Relaxed structures: SrCaMgPAs

One point defect at a time was put into SrCaMgPAs: Sr-on-Ca antisite; Sr vacancy. The perfect cell has 60 atoms. Its lattice was held, and the atoms relaxed.

A neutral Sr-on-Ca antisite in SrCaMgPAs (Cmc21), 60-atom cell, relaxed in r2SCAN:
60
Lattice="6.4698 8.3305 7.2211 6.4698 -8.3305 -7.2211 6.4698 8.3305 -7.2211" pbc="T T T"
Sr 12.946 3.399 -10.762
As 10.793 0.969 -10.489
Mg 10.793 -1.612 -9.568
Ca 8.626 0.502 -8.403
Ca 12.947 0.534 -8.403
Sr 8.626 -3.415 -7.19
Sr 6.469 4.945 -7.197
Sr 10.784 4.945 -7.197
Sr 15.096 4.948 -7.185
As 6.465 -1.007 -6.909
As 10.788 -1.007 -6.909
As 12.907 7.339 -6.883
As 17.285 7.339 -6.883
As 8.626 7.35 -6.91
P 8.626 2.784 -6.678
P 12.944 2.801 -6.657
P 6.471 -5.536 -6.584
Mg 6.459 1.587 -6.007
Mg 10.794 1.587 -6.006
Ca 4.303 -0.558 -4.795
Ca 8.626 -0.558 -4.807
Ca 6.481 7.767 -4.779
Ca 10.772 7.767 -4.779
Ca 15.096 7.782 -4.771
Sr 8.626 3.427 -3.678
Sr 4.312 3.402 -3.617
Sr 12.941 3.402 -3.617
Sr 10.776 11.73 -3.541
Sr 15.096 11.715 -3.473
As 6.435 1.004 -3.357
As 10.818 1.004 -3.357
As 8.626 9.308 -3.288
As 12.929 9.3 -3.268
P 4.309 -2.789 -3.002
P 8.626 -2.768 -2.99
P 6.476 5.519 -3.001
P 10.776 5.519 -3.001
P 15.096 5.535 -3.005
Mg 6.451 -1.584 -2.352
Mg 10.802 -1.584 -2.352
Mg 2.157 -1.577 -2.349
Mg 8.626 6.721 -2.34
Mg 12.929 6.718 -2.347
Ca 4.31 0.577 -1.171
Sr 8.626 0.616 -1.193
Ca 12.942 0.577 -1.171
Ca 10.776 8.865 -1.181
Sr 6.476 4.918 0.055
Sr 10.777 4.918 0.055
As 8.626 7.339 0.312
P 4.312 2.794 0.637
P 10.778 11.132 0.564
P 8.626 2.835 0.748
Mg 8.626 9.928 1.239
Mg 2.157 1.592 1.283
Mg 6.458 1.602 1.328
Mg 10.795 1.602 1.328
Ca 6.48 7.773 2.426
As 8.626 9.331 3.914
P 6.474 5.541 4.219

A neutral Sr-on-Ca antisite in SrCaMgPAs (Cmc21), 60-atom cell, relaxed in PBEsol:
60
Lattice="6.4304 8.255 7.1331 6.4304 -8.255 -7.1331 6.4304 8.255 -7.1331" pbc="T T T"
Sr 12.868 3.368 -10.629
As 10.729 0.974 -10.34
Mg 10.729 -1.61 -9.457
Ca 8.574 0.482 -8.295
Ca 12.87 0.52 -8.293
Sr 8.574 -3.385 -7.103
Sr 6.429 4.901 -7.111
Sr 10.719 4.901 -7.111
Sr 15.004 4.906 -7.098
As 6.424 -1.015 -6.806
As 10.724 -1.015 -6.806
As 8.574 7.27 -6.808
As 12.83 7.261 -6.782
As 17.179 7.261 -6.782
P 8.574 2.78 -6.624
P 12.867 2.799 -6.596
P 6.431 -5.464 -6.519
Mg 6.42 1.583 -5.946
Mg 10.728 1.583 -5.946
Ca 4.277 -0.545 -4.73
Ca 8.574 -0.545 -4.741
Ca 6.443 7.704 -4.713
Ca 10.705 7.704 -4.713
Ca 15.004 7.721 -4.705
Sr 4.285 3.372 -3.577
Sr 8.574 3.395 -3.645
Sr 12.863 3.372 -3.577
Sr 10.71 11.623 -3.496
Sr 15.004 11.607 -3.42
As 6.396 1.01 -3.302
As 10.751 1.01 -3.302
As 8.574 9.237 -3.23
As 12.849 9.229 -3.207
P 4.284 -2.784 -2.982
P 8.574 -2.766 -2.971
P 6.438 5.446 -2.982
P 10.71 5.446 -2.982
P 15.004 5.464 -2.985
Mg 2.143 -1.573 -2.326
Mg 6.415 -1.578 -2.329
Mg 10.733 -1.578 -2.329
Mg 8.574 6.647 -2.318
Mg 12.849 6.645 -2.324
Ca 4.287 0.566 -1.151
Sr 8.574 0.61 -1.169
Ca 12.861 0.566 -1.151
Ca 10.708 8.775 -1.16
Sr 6.437 4.871 0.052
Sr 10.711 4.871 0.052
As 8.574 7.256 0.326
P 10.712 11.054 0.537
P 4.286 2.791 0.614
P 8.574 2.831 0.735
Mg 8.574 9.849 1.216
Mg 2.143 1.587 1.26
Mg 6.417 1.598 1.309
Mg 10.73 1.598 1.309
Ca 6.441 7.71 2.403
As 8.574 9.262 3.883
P 6.433 5.471 4.151

A neutral Sr-on-Ca antisite in SrCaMgPAs (Cmc21), 60-atom cell, relaxed in r2SCAN+rVV10:
60
Lattice="6.4571 8.3057 7.176 6.4571 -8.3057 -7.176 6.4571 8.3057 -7.176" pbc="T T T"
Sr 12.921 3.386 -10.682
As 10.773 0.971 -10.419
Mg 10.772 -1.611 -9.513
Ca 8.61 0.493 -8.354
Ca 12.922 0.526 -8.353
Sr 8.61 -3.402 -7.133
Sr 6.456 4.932 -7.14
Sr 10.763 4.932 -7.14
Sr 15.067 4.937 -7.127
As 6.452 -1.009 -6.861
As 10.767 -1.009 -6.861
As 8.61 7.323 -6.863
As 12.882 7.313 -6.835
As 17.251 7.313 -6.835
P 6.458 -5.516 -6.552
P 8.61 2.78 -6.646
P 12.919 2.798 -6.624
Mg 6.446 1.586 -5.976
Mg 10.773 1.586 -5.976
Ca 4.294 -0.55 -4.769
Ca 8.61 -0.549 -4.78
Ca 6.469 7.75 -4.752
Ca 10.75 7.75 -4.752
Ca 15.067 7.766 -4.745
Sr 4.303 3.39 -3.583
Sr 8.61 3.412 -3.644
Sr 12.916 3.39 -3.583
Sr 10.755 11.692 -3.506
Sr 15.067 11.677 -3.436
As 6.422 1.006 -3.333
As 10.797 1.006 -3.333
As 8.61 9.285 -3.264
As 12.903 9.277 -3.243
P 4.301 -2.785 -2.992
P 8.61 -2.764 -2.98
P 6.464 5.499 -2.991
P 10.755 5.499 -2.991
P 15.067 5.515 -2.994
Mg 2.152 -1.576 -2.339
Mg 6.439 -1.583 -2.342
Mg 10.78 -1.583 -2.342
Mg 8.61 6.697 -2.33
Mg 12.904 6.695 -2.337
Ca 4.303 0.568 -1.168
Sr 8.61 0.609 -1.188
Ca 12.916 0.568 -1.168
Ca 10.754 8.832 -1.177
Sr 6.463 4.906 0.066
Sr 10.756 4.906 0.066
As 8.61 7.312 0.315
P 4.304 2.79 0.624
P 10.757 11.103 0.552
P 8.61 2.831 0.739
Mg 8.61 9.902 1.225
Mg 2.152 1.59 1.268
Mg 6.445 1.601 1.315
Mg 10.774 1.601 1.315
Ca 6.468 7.756 2.407
As 8.61 9.308 3.894
P 6.461 5.521 4.184

A neutral Sr vacancy in SrCaMgPAs (Cmc21), 60-atom cell, relaxed in r2SCAN:
59
Lattice="6.4698 8.3305 7.2211 6.4698 -8.3305 -7.2211 6.4698 8.3305 -7.2211" pbc="T T T"
Sr 12.925 3.405 -10.749
As 10.783 0.985 -10.498
Mg 10.765 -1.598 -9.606
Ca 8.626 0.451 -8.42
Ca 12.947 0.471 -8.412
Sr 8.626 -3.419 -7.193
Sr 15.096 4.942 -7.161
Sr 6.489 4.946 -7.08
Sr 10.764 4.946 -7.08
As 6.473 -1.017 -6.896
As 10.78 -1.017 -6.896
P 8.626 2.776 -6.903
As 8.626 7.38 -6.885
As 12.971 7.403 -6.912
As 17.221 7.403 -6.912
P 6.464 -5.549 -6.595
P 12.931 2.759 -6.624
Mg 6.547 1.634 -5.974
Mg 10.706 1.634 -5.974
Ca 4.325 -0.585 -4.789
Ca 8.626 -0.56 -4.763
Ca 6.448 7.824 -4.784
Ca 10.805 7.824 -4.784
Ca 15.096 7.828 -4.817
Sr 4.381 3.392 -3.585
Sr 12.872 3.392 -3.585
Sr 10.797 11.736 -3.528
Sr 15.096 11.716 -3.361
As 6.433 0.919 -3.33
As 10.82 0.92 -3.33
As 8.626 9.304 -3.288
As 12.94 9.315 -3.277
P 8.626 -2.828 -2.995
P 15.096 5.54 -3.029
P 6.406 5.602 -3.025
P 10.846 5.602 -3.025
P 4.322 -2.776 -2.912
Mg 8.626 6.591 -2.48
Mg 12.957 6.732 -2.385
Mg 2.157 -1.593 -2.329
Mg 6.504 -1.578 -2.333
Mg 10.749 -1.578 -2.333
Ca 8.626 0.891 -1.305
Ca 4.323 0.533 -1.185
Ca 12.93 0.533 -1.185
Ca 10.775 8.801 -1.191
Sr 6.491 4.892 -0.044
Sr 10.761 4.892 -0.044
As 8.626 7.307 0.299
P 4.319 2.782 0.626
P 10.792 11.09 0.597
P 8.626 2.832 0.791
Mg 8.626 9.909 1.244
Mg 2.157 1.605 1.268
Mg 6.479 1.621 1.294
Mg 10.773 1.621 1.294
Ca 6.458 7.745 2.432
As 8.626 9.306 3.92
P 6.461 5.555 4.309

A neutral Sr vacancy in SrCaMgPAs (Cmc21), 60-atom cell, relaxed in PBEsol:
59
Lattice="6.4304 8.255 7.1331 6.4304 -8.255 -7.1331 6.4304 8.255 -7.1331" pbc="T T T"
Sr 12.845 3.375 -10.614
As 10.718 0.988 -10.349
Mg 10.705 -1.6 -9.496
Ca 8.574 0.425 -8.315
Ca 12.867 0.458 -8.303
Sr 8.574 -3.39 -7.109
Sr 15.004 4.897 -7.072
Sr 6.443 4.91 -6.987
Sr 10.705 4.91 -6.987
P 8.574 2.778 -6.875
As 6.433 -1.023 -6.797
As 10.715 -1.023 -6.797
As 8.574 7.304 -6.781
As 12.895 7.326 -6.811
As 17.114 7.326 -6.811
P 12.85 2.752 -6.563
P 6.424 -5.476 -6.527
Mg 6.516 1.631 -5.913
Mg 10.632 1.631 -5.913
Ca 4.299 -0.572 -4.726
Ca 8.574 -0.552 -4.698
Ca 6.407 7.764 -4.72
Ca 10.741 7.764 -4.72
Ca 15.004 7.766 -4.749
Sr 4.344 3.357 -3.547
Sr 12.804 3.357 -3.547
Sr 10.733 11.63 -3.481
As 6.396 0.93 -3.276
As 10.752 0.93 -3.276
Sr 15.004 11.609 -3.3
As 8.574 9.231 -3.227
As 12.86 9.243 -3.216
P 8.574 -2.825 -2.975
P 6.372 5.519 -3.019
P 10.776 5.519 -3.019
P 15.004 5.466 -3.012
P 4.297 -2.768 -2.885
Mg 8.574 6.523 -2.46
Mg 12.874 6.655 -2.363
Mg 2.143 -1.587 -2.302
Mg 6.467 -1.571 -2.309
Mg 10.681 -1.571 -2.309
Ca 8.574 0.876 -1.273
Ca 4.298 0.524 -1.166
Ca 12.849 0.524 -1.166
Ca 10.712 8.713 -1.17
Sr 6.451 4.846 -0.051
Sr 10.697 4.846 -0.051
As 8.574 7.223 0.305
P 4.293 2.779 0.606
P 10.728 11.007 0.57
P 8.574 2.833 0.785
Mg 8.574 9.825 1.218
Mg 2.143 1.604 1.252
Mg 6.439 1.619 1.28
Mg 10.709 1.619 1.28
Ca 6.418 7.683 2.408
As 8.574 9.236 3.888
P 6.42 5.487 4.248

A neutral Sr vacancy in SrCaMgPAs (Cmc21), 60-atom cell, relaxed in r2SCAN+rVV10:
59
Lattice="6.4571 8.3057 7.176 6.4571 -8.3057 -7.176 6.4571 8.3057 -7.176" pbc="T T T"
Sr 12.899 3.393 -10.66
As 10.762 0.983 -10.425
Mg 10.749 -1.604 -9.555
Ca 8.61 0.433 -8.372
Ca 12.923 0.461 -8.364
Sr 8.61 -3.407 -7.134
Sr 15.067 4.935 -7.102
Sr 6.475 4.942 -7.003
Sr 10.744 4.942 -7.003
As 6.458 -1.022 -6.853
As 10.761 -1.022 -6.853
P 8.61 2.77 -6.875
As 12.948 7.383 -6.865
As 17.185 7.383 -6.865
As 8.61 7.36 -6.835
P 6.451 -5.527 -6.558
P 12.907 2.755 -6.598
Mg 6.532 1.632 -5.945
Mg 10.687 1.632 -5.945
Ca 4.315 -0.584 -4.764
Ca 6.435 7.815 -4.759
Ca 10.784 7.815 -4.759
Ca 15.067 7.814 -4.789
Ca 8.61 -0.55 -4.738
Sr 4.365 3.373 -3.556
Sr 12.854 3.373 -3.556
Sr 10.777 11.698 -3.484
As 6.42 0.926 -3.309
As 10.799 0.926 -3.309
As 8.61 9.279 -3.262
Sr 15.067 11.679 -3.311
As 12.914 9.288 -3.249
P 8.61 -2.823 -2.987
P 15.067 5.517 -3.022
P 6.397 5.57 -3.036
P 10.822 5.57 -3.036
P 4.315 -2.768 -2.89
Mg 8.61 6.56 -2.479
Mg 12.928 6.702 -2.379
Mg 2.152 -1.591 -2.312
Mg 6.495 -1.573 -2.319
Mg 10.724 -1.573 -2.319
Ca 8.61 0.895 -1.297
Ca 4.315 0.527 -1.18
Ca 12.904 0.527 -1.18
Ca 10.753 8.766 -1.188
Sr 6.48 4.875 -0.045
Sr 10.739 4.875 -0.045
As 8.61 7.276 0.296
P 4.311 2.779 0.618
P 10.77 11.061 0.578
P 8.61 2.832 0.795
Mg 8.61 9.88 1.227
Mg 2.152 1.609 1.259
Mg 6.467 1.624 1.289
Mg 10.752 1.624 1.289
Ca 6.446 7.722 2.413
As 8.61 9.28 3.895
P 6.447 5.538 4.286
